Relaxed structures: Ta3NbN4

Shear strain was applied to Ta3NbN4 between [010] and [100]. The strain is the decrease of the right angle between them, in hundredths of a radian. Indices refer to the conventional cell of the ordered crystal (C2). On the tetragonal axes of the simpler crystal in which Ta and Nb aren't told apart, [010] is of the type <001> and [100] is of the type <110>. Only the atoms relaxed in the strained cells.

Ta3NbN4 (C2), +1.12% shear strain between [010] and [100], relaxed in r2SCAN (VASP):
8
Lattice="0.023 4.1088 0.001 0 0.0014 4.1091 5.1451 2.0832 0.0005" pbc="T T T"
N 4.313 2.085 0.006
Ta 5.154 4.14 0.001
N 1.72 1.037 1.028
Ta 2.573 3.096 1.028
N 4.325 4.129 2.049
Ta 5.165 6.189 2.056
Nb 2.568 1.042 3.082
N 1.73 3.093 3.083

Ta3NbN4 (C2), +1.12% shear strain between [010] and [100], relaxed in PBEsol (VASP):
8
Lattice="0.0229 4.086 0 0 0.0005 4.0861 5.1169 2.0716 0" pbc="T T T"
N 4.286 2.072 0.004
N 1.712 1.032 1.022
Ta 2.561 3.078 1.022
N 4.298 4.107 2.038
Ta 5.137 6.154 2.043
Nb 2.555 1.035 3.065
N 1.721 3.075 3.066
Ta 5.126 4.117 4.085

Ta3NbN4 (C2), +2.25% shear strain between [010] and [100], relaxed in r2SCAN (VASP):
8
Lattice="0.0462 4.1088 0.001 0 0.0014 4.1091 5.1567 2.1122 0.0005" pbc="T T T"
N 4.324 2.11 0.005
N 1.726 1.047 1.029
Ta 2.59 3.109 1.028
N 4.348 4.154 2.049
Ta 5.199 6.218 2.056
Nb 2.574 1.056 3.082
N 1.747 3.103 3.084
Ta 5.177 4.17 4.109

Ta3NbN4 (C2), +2.25% shear strain between [010] and [100], relaxed in PBEsol (VASP):
8
Lattice="0.046 4.086 0 0 0.0005 4.0861 5.1284 2.1005 0" pbc="T T T"
N 4.298 2.098 0.003
N 1.717 1.042 1.023
Ta 2.578 3.092 1.022
N 4.321 4.132 2.037
Ta 5.171 6.182 2.043
Nb 2.56 1.049 3.066
N 1.739 3.085 3.067
Ta 5.149 4.145 4.085

Ta3NbN4 (C2), +3.38% shear strain between [010] and [100], relaxed in r2SCAN (VASP):
8
Lattice="0.0694 4.1088 0.001 0 0.0014 4.1091 5.1683 2.1412 0.0005" pbc="T T T"
N 4.336 2.135 0.004
N 1.732 1.057 1.029
Ta 2.607 3.123 1.028
N 4.372 4.18 2.048
Ta 5.234 6.246 2.056
Nb 2.579 1.07 3.083
N 1.765 3.113 3.085
Ta 5.2 4.199 4.109

Ta3NbN4 (C2), +3.38% shear strain between [010] and [100], relaxed in PBEsol (VASP):
8
Lattice="0.069 4.086 0 0 0.0005 4.0861 5.14 2.1293 0" pbc="T T T"
N 4.309 2.123 0.002
N 1.723 1.052 1.024
Ta 2.595 3.105 1.023
N 4.345 4.158 2.036
Ta 5.206 6.211 2.042
N 1.756 3.095 3.068
Nb 2.635 5.149 3.066
Ta 5.172 4.174 4.084
